Relaxed structures: Mn3B2O6

In Mn3B2O6, one O atom in 24 (site 1 of 2) was replaced by S or Se. All runs used one cell of 44 atoms, in which the atoms and the lattice relaxed.

Mn3B2O6 (Pnnm), spin-polarized, not the ground state, relaxed in r2SCAN+rVV10:
{"group": "Pnnm", "cell": {"a": 4.633, "b": 5.649, "c": 8.672}, "sites": [["B", "4g", 0.0386, 0.758, 0.5], ["Mn", "2a", 0, 0, 0], ["Mn", "4f", 0, 0.5, 0.1888], ["O", "4g", 0.2485, 0.1815, 0.5], ["O", "8h", 0.1893, 0.7133, 0.3644]]}

S substituting for O (site 1 of 2) in Mn3B2O6 (Pnnm), 1 in 24, spin-polarized, not the ground state, relaxed in HSE06:
44
Lattice="-4.701 5.7433 0 -4.743 -5.7776 0 4.722 0.0171 8.7577" pbc="T T T"
O -5.963 -3.976 0
S -3.59 -1.872 0
B -6.94 -1.516 0
B -1.857 -1.384 0
Mn -9.305 0.044 0
Mn -4.847 0.129 0
B -7.251 1.494 0
B -2.549 1.461 0
O -5.922 1.884 0
O -3.506 3.863 0
O -3.215 -4.583 1.18
O -6.266 -1.244 1.182
O -1.256 -1.117 1.192
O -3.246 1.225 1.179
Mn -4.633 2.876 1.668
Mn -4.919 -2.937 1.752
Mn -7.1 -0.051 2.736
Mn -2.397 -0.023 2.716
O -3.87 -1.68 3.21
O -5.605 1.619 3.171
O -0.93 1.619 3.249
O -3.8 4.071 3.215
Mn -2.395 -2.908 4.289
O -1.173 -1.104 4.349
B -4.918 1.367 4.348
B -4.556 -1.441 4.394
B 0.166 -1.423 4.364
O -5.895 -1.121 4.408
O -3.583 1.042 4.375
O 1.139 1.059 4.383
B -0.196 1.384 4.41
Mn -2.374 2.853 4.469
O -0.951 -4.142 5.508
O -3.822 -1.689 5.543
O 0.852 -1.663 5.547
O -0.883 1.636 5.587
Mn -2.378 -0.033 6.022
Mn 2.325 -0.006 6.041
Mn -0.197 -2.92 7.006
Mn 0.089 2.893 7.09
O -1.544 -1.227 7.576
O -3.194 1.177 7.578
O 1.476 1.242 7.579
O -1.235 4.643 7.566

S substituting for O (site 1 of 2) in Mn3B2O6 (Pnnm), 1 in 24, spin-polarized, not the ground state, relaxed in PBEsol:
44
Lattice="-4.6745 5.6701 0 -4.7243 -5.7104 0 4.6994 0.0202 8.6999" pbc="T T T"
O -5.925 -3.923 0
S -3.595 -1.86 0
B -6.91 -1.512 0
B -1.855 -1.377 0
Mn -9.257 0.035 0
Mn -4.829 0.123 0
B -2.538 1.443 0
B -7.219 1.494 0
O -5.876 1.871 0
O -3.501 3.791 0
O -3.21 -4.524 1.188
O -6.233 -1.236 1.188
O -1.246 -1.108 1.201
O -3.238 1.2 1.186
Mn -4.897 -2.906 1.74
Mn -4.609 2.836 1.665
Mn -7.066 -0.054 2.716
Mn -2.387 -0.027 2.695
O -5.581 1.596 3.137
O -3.846 -1.659 3.173
O -0.925 1.596 3.212
O -3.774 4.023 3.181
Mn -2.385 -2.872 4.25
B 0.162 -1.395 4.336
O -1.185 -1.075 4.322
O -3.545 1.015 4.344
B -4.889 1.34 4.32
B -4.537 -1.415 4.364
O -5.884 -1.096 4.378
O 1.155 1.035 4.356
B -0.189 1.36 4.38
Mn -2.36 2.818 4.45
O -0.95 -4.094 5.488
O -3.798 -1.667 5.519
O 0.854 -1.638 5.527
O -0.882 1.617 5.563
Mn -2.366 -0.034 5.984
Mn 2.313 -0.007 6.005
Mn -0.197 -2.886 6.96
Mn 0.091 2.856 7.035
O -1.533 -1.216 7.512
O -3.185 1.166 7.512
O 1.462 1.22 7.514
O -1.222 4.583 7.499

S substituting for O (site 1 of 2) in Mn3B2O6 (Pnnm), 1 in 24, spin-polarized, not the ground state, relaxed in r2SCAN:
44
Lattice="-4.6982 5.7221 0 -4.7435 -5.7589 0 4.7209 0.0184 8.7276" pbc="T T T"
O -5.955 -3.964 0
S -3.596 -1.856 0
B -6.943 -1.515 0
B -1.86 -1.375 0
Mn -9.3 0.041 0
Mn -4.848 0.13 0
B -7.247 1.492 0
B -2.545 1.457 0
O -5.914 1.879 0
O -3.512 3.847 0
O -3.217 -4.56 1.184
O -6.268 -1.246 1.185
O -1.254 -1.113 1.196
O -3.244 1.224 1.182
Mn -4.916 -2.932 1.744
Mn -4.633 2.864 1.664
Mn -7.099 -0.054 2.728
Mn -2.397 -0.025 2.707
O -3.872 -1.673 3.192
O -5.602 1.605 3.151
O -0.926 1.605 3.232
O -3.799 4.061 3.197
Mn -2.395 -2.899 4.269
B 0.162 -1.417 4.349
O -1.182 -1.102 4.334
B -4.912 1.356 4.331
B -4.559 -1.436 4.379
O -5.903 -1.12 4.394
O -3.572 1.036 4.358
O 1.148 1.054 4.37
B -0.192 1.375 4.396
Mn -2.373 2.841 4.458
O -0.949 -4.135 5.495
O -3.822 -1.68 5.531
O 0.849 -1.655 5.536
O -0.881 1.623 5.576
Mn -2.378 -0.035 6
Mn 2.324 -0.006 6.021
Mn -0.195 -2.914 6.984
Mn 0.088 2.883 7.063
O -1.547 -1.227 7.543
O -3.194 1.18 7.544
O 1.477 1.243 7.545
O -1.232 4.627 7.532

S substituting for O (site 1 of 2) in Mn3B2O6 (Pnnm), 1 in 24, spin-polarized, not the ground state, relaxed in r2SCAN+rVV10:
44
Lattice="-4.6859 5.6953 0 -4.7335 -5.734 0 4.7097 0.0193 8.6939" pbc="T T T"
O -5.94 -3.943 0
S -3.586 -1.843 0
B -6.925 -1.511 0
B -1.852 -1.368 0
Mn -9.273 0.039 0
Mn -4.841 0.133 0
B -7.233 1.499 0
B -2.54 1.454 0
O -5.899 1.883 0
O -3.503 3.827 0
O -3.213 -4.53 1.185
O -6.249 -1.24 1.184
O -1.245 -1.106 1.196
O -3.238 1.221 1.182
Mn -4.903 -2.925 1.737
Mn -4.623 2.851 1.66
Mn -7.083 -0.056 2.719
Mn -2.394 -0.029 2.694
O -5.591 1.59 3.132
O -3.862 -1.667 3.173
O -0.927 1.592 3.218
O -3.786 4.042 3.183
Mn -2.391 -2.89 4.252
B 0.161 -1.41 4.334
O -1.182 -1.097 4.317
O -3.562 1.023 4.341
B -4.902 1.342 4.313
B -4.549 -1.429 4.36
O -5.892 -1.116 4.377
O 1.147 1.043 4.353
B -0.193 1.361 4.381
Mn -2.367 2.825 4.442
O -0.951 -4.123 5.476
O -3.81 -1.673 5.511
O 0.848 -1.648 5.521
O -0.881 1.61 5.561
Mn -2.373 -0.036 5.975
Mn 2.316 -0.01 6
Mn -0.193 -2.905 6.957
Mn 0.087 2.87 7.034
O -1.539 -1.221 7.51
O -3.189 1.184 7.509
O 1.471 1.24 7.512
O -1.221 4.609 7.498

Se substituting for O (site 1 of 2) in Mn3B2O6 (Pnnm), 1 in 24, spin-polarized, not the ground state, relaxed in HSE06:
44
Lattice="-4.7485 5.7908 0 -4.7545 -5.7954 0 4.7515 0.0023 8.771" pbc="T T T"
O -5.991 -3.98 0
Se -3.611 -1.905 0
B -6.999 -1.508 0
B -1.777 -1.344 0
Mn -9.327 0.121 0
Mn -4.887 0.177 0
B -7.254 1.501 0
B -2.566 1.475 0
O -5.929 1.928 0
O -3.547 3.881 0
O -6.325 -1.243 1.185
O -1.204 -1.077 1.198
O -7.905 1.148 1.178
O -3.262 1.247 1.182
Mn -4.653 2.912 1.669
Mn -5.05 -2.906 1.798
Mn -7.152 -0.042 2.745
Mn -2.42 -0.013 2.715
O -3.905 -1.672 3.221
O -5.645 1.643 3.169
O -3.836 4.101 3.221
O -0.959 1.619 3.269
Mn -2.417 -2.925 4.245
O -1.179 -1.131 4.343
B -4.963 1.39 4.347
B -4.586 -1.441 4.411
B 0.165 -1.439 4.36
O -5.93 -1.133 4.428
O -3.625 1.067 4.384
O 1.126 1.069 4.387
B -0.211 1.392 4.424
Mn -2.414 2.868 4.526
O -0.962 -4.174 5.502
O 0.847 -1.67 5.55
O -3.839 -1.692 5.55
O -0.894 1.645 5.602
Mn -2.401 -0.04 6.026
Mn 2.332 -0.011 6.056
Mn -0.298 -2.903 6.973
Mn 0.098 2.914 7.102
O -1.574 -1.241 7.586
O -3.153 1.15 7.593
O 1.49 1.25 7.589
O -1.201 4.717 7.573

Se substituting for O (site 1 of 2) in Mn3B2O6 (Pnnm), 1 in 24, spin-polarized, not the ground state, relaxed in PBEsol:
44
Lattice="-4.7204 5.7155 0 -4.7366 -5.7285 0 4.7285 0.0065 8.7114" pbc="T T T"
O -5.955 -3.928 0
Se -3.616 -1.891 0
B -6.969 -1.505 0
B -1.771 -1.336 0
Mn -9.278 0.115 0
Mn -4.872 0.179 0
B -7.222 1.504 0
B -2.555 1.456 0
O -5.884 1.92 0
O -3.541 3.807 0
O -3.151 -4.584 1.187
O -6.292 -1.237 1.192
O -1.192 -1.066 1.208
O -3.254 1.222 1.189
Mn -4.626 2.874 1.668
Mn -5.036 -2.877 1.79
Mn -7.117 -0.049 2.727
Mn -2.411 -0.018 2.694
O -5.619 1.62 3.135
O -3.879 -1.652 3.182
O -0.953 1.588 3.23
O -3.807 4.052 3.187
Mn -2.405 -2.891 4.194
B 0.162 -1.411 4.333
O -1.191 -1.105 4.319
O -3.584 1.038 4.35
B -4.931 1.359 4.319
B -4.566 -1.418 4.378
O -5.919 -1.111 4.393
O 1.144 1.045 4.362
B -0.202 1.366 4.393
Mn -2.397 2.831 4.517
O -0.961 -4.134 5.481
O -3.816 -1.67 5.524
O 0.849 -1.645 5.529
O -0.891 1.626 5.577
Mn -2.388 -0.042 5.985
Mn 2.318 -0.012 6.018
Mn -0.307 -2.871 6.922
Mn 0.102 2.88 7.044
O -1.564 -1.23 7.52
O -3.143 1.138 7.525
O 1.475 1.228 7.523
O -1.184 4.656 7.504

Se substituting for O (site 1 of 2) in Mn3B2O6 (Pnnm), 1 in 24, spin-polarized, not the ground state, relaxed in r2SCAN:
44
Lattice="-4.7393 5.7642 0 -4.7586 -5.7797 0 4.7489 0.0078 8.7385" pbc="T T T"
O -5.985 -3.972 0
Se -3.617 -1.886 0
B -7 -1.512 0
B -1.777 -1.334 0
Mn -9.316 0.108 0
Mn -4.89 0.179 0
B -7.252 1.501 0
B -2.561 1.47 0
O -5.923 1.923 0
O -3.548 3.863 0
O -3.166 -4.617 1.183
O -6.326 -1.249 1.188
O -1.2 -1.072 1.202
O -3.258 1.245 1.185
Mn -4.649 2.897 1.666
Mn -5.044 -2.911 1.788
Mn -7.147 -0.052 2.737
Mn -2.42 -0.018 2.706
O -5.638 1.623 3.147
O -3.908 -1.671 3.201
O -3.83 4.086 3.203
O -0.953 1.602 3.252
Mn -2.418 -2.92 4.224
B 0.159 -1.434 4.345
O -1.19 -1.129 4.326
B -4.953 1.372 4.328
B -4.59 -1.442 4.394
O -5.939 -1.137 4.412
O -3.611 1.054 4.364
O 1.138 1.062 4.375
B -0.204 1.38 4.41
Mn -2.409 2.852 4.515
O -0.962 -4.17 5.487
O -3.839 -1.686 5.535
O 0.841 -1.663 5.537
O -0.889 1.63 5.592
Mn -2.398 -0.045 6.001
Mn 2.329 -0.011 6.032
Mn -0.295 -2.904 6.95
Mn 0.1 2.904 7.072
O -1.191 4.7 7.536
O -1.577 -1.242 7.551
O -3.156 1.155 7.556
O 1.491 1.253 7.553

Se substituting for O (site 1 of 2) in Mn3B2O6 (Pnnm), 1 in 24, spin-polarized, not the ground state, relaxed in r2SCAN+rVV10:
44
Lattice="-4.7204 5.7317 0 -4.7523 -5.7576 0 4.7364 0.0129 8.7029" pbc="T T T"
O -5.971 -3.957 0
Se -3.608 -1.864 0
B -6.978 -1.512 0
B -1.768 -1.329 0
Mn -9.286 0.093 0
Mn -4.891 0.183 0
B -7.245 1.513 0
B -2.554 1.466 0
O -5.913 1.926 0
O -3.533 3.841 0
O -3.176 -4.577 1.185
O -6.305 -1.245 1.187
O -1.19 -1.067 1.203
O -3.251 1.241 1.185
Mn -4.635 2.878 1.662
Mn -5.019 -2.92 1.778
Mn -7.129 -0.059 2.728
Mn -2.417 -0.028 2.692
O -5.623 1.6 3.126
O -3.898 -1.673 3.181
O -0.951 1.584 3.238
O -3.81 4.062 3.189
Mn -2.414 -2.913 4.211
B 0.158 -1.428 4.33
O -1.19 -1.125 4.309
O -3.597 1.035 4.344
B -4.939 1.35 4.308
B -4.579 -1.441 4.373
O -5.927 -1.138 4.394
O 1.139 1.048 4.359
B -0.203 1.363 4.395
Mn -2.398 2.832 4.492
O -0.967 -4.16 5.465
O -3.826 -1.683 5.514
O 0.838 -1.66 5.522
O -0.887 1.613 5.577
Mn -2.393 -0.046 5.975
Mn 2.319 -0.015 6.011
Mn -0.283 -2.908 6.925
Mn 0.102 2.891 7.041
O -1.569 -1.232 7.516
O -3.16 1.168 7.518
O 1.486 1.254 7.518
O -1.174 4.678 7.5
